Relaxed structures: BiVP2Br2

One point defect at a time was put into BiVP2Br2: P vacancy (next to 2 V); Bi-on-V antisite; Br vacancy (2-fold site). The perfect cell has 24 atoms. Its lattice was held, and the atoms relaxed.

A neutral P vacancy (next to 2 V) in BiVP2Br2 (Pm), 24-atom cell, spin-polarized, relaxed in PBE+D3(BJ):
23
Lattice="-5.511 0 -6.5412 5.9953 0 -6.992 5.7532 -7.3272 -0.2254" pbc="T T T"
Br 1.571 -1.73 -12.498
P 4.707 -3.705 -12.034
Bi 3.503 -5.495 -10.48
Bi 3.77 -1.854 -10.37
Br 7.494 -7.3 -9.193
Br 1.377 -3.681 -8.793
P 4.404 -5.495 -7.843
P 4.373 -2.059 -7.675
P -1.38 -1.604 -7.449
V 2.9 -0.57 -6.864
V 3.116 -7.113 -6.843
V 3.116 -3.878 -6.843
V -2.853 -3.093 -6.639
Br 7.361 -5.495 -6.378
Br 1.528 -5.495 -5.701
Br 1.328 -1.934 -5.731
P 10.218 -7.286 -5.493
P 4.578 -7.232 -4.984
P 4.578 -3.759 -4.984
Bi 3.528 -1.81 -3.603
Bi 4.343 -5.495 -3.043
Br 6.888 -7.31 -2.252
Br 1.499 -3.691 -2.201

A neutral Bi-on-V antisite in BiVP2Br2 (Pm), 24-atom cell, relaxed in PBE+D3(BJ):
24
Lattice="-5.511 0 -6.5412 5.9953 0 -6.992 5.7532 -7.3272 -0.2254" pbc="T T T"
Br 1.665 -2.063 -12.559
P 4.786 -3.662 -11.827
P -0.963 0 -11.608
Bi 3.582 -5.48 -10.354
Bi 3.637 -1.865 -10.231
Br 1.515 0 -8.975
Br 1.448 -3.713 -8.866
P 4.619 -5.12 -7.882
P -1.134 -2.207 -7.657
P 4.379 -1.798 -7.624
V 3.194 -3.66 -6.92
V 3.173 0 -6.885
V -2.559 -3.667 -6.694
Bi -2.317 0 -6.648
Br 7.177 -5.566 -6.125
Br 1.424 -1.761 -5.9
Br 1.423 -5.264 -5.792
P 4.544 -3.665 -5.06
P -0.87 0 -4.34
Bi 3.34 -1.848 -3.588
Bi 3.394 -5.462 -3.464
Br 1.039 0 -2.246
Br 1.205 -3.614 -2.099
P 4.137 -5.529 -0.858

A neutral Br vacancy (2-fold site) in BiVP2Br2 (Pm), 24-atom cell, spin-polarized, relaxed in PBE+D3(BJ):
23
Lattice="-5.511 0 -6.5412 5.9953 0 -6.992 5.7532 -7.3272 -0.2254" pbc="T T T"
Br 1.793 -1.736 -12.619
P 4.843 -7.273 -11.792
P 4.843 -3.718 -11.792
Bi 3.712 -1.855 -10.296
Bi 3.738 -5.495 -10.177
Br 7.204 -3.616 -9.012
Br 1.503 -3.698 -8.75
Br 1.451 -0.047 -8.786
P 4.559 -1.677 -7.704
P 4.147 -5.495 -7.462
P -1.194 -1.986 -7.479
V 8.949 -7.144 -7.128
V 8.949 -3.847 -7.128
V 3.292 -3.357 -6.974
V -2.461 -0.307 -6.749
Br 7.288 -5.495 -6.034
Br 1.551 -1.927 -5.852
P 4.533 -7.282 -5.066
P 4.533 -3.709 -5.066
Bi 3.037 -5.495 -3.789
Bi 3.47 -1.809 -3.529
Br 7.014 -7.293 -2.209
P 4.106 -5.495 -1.281
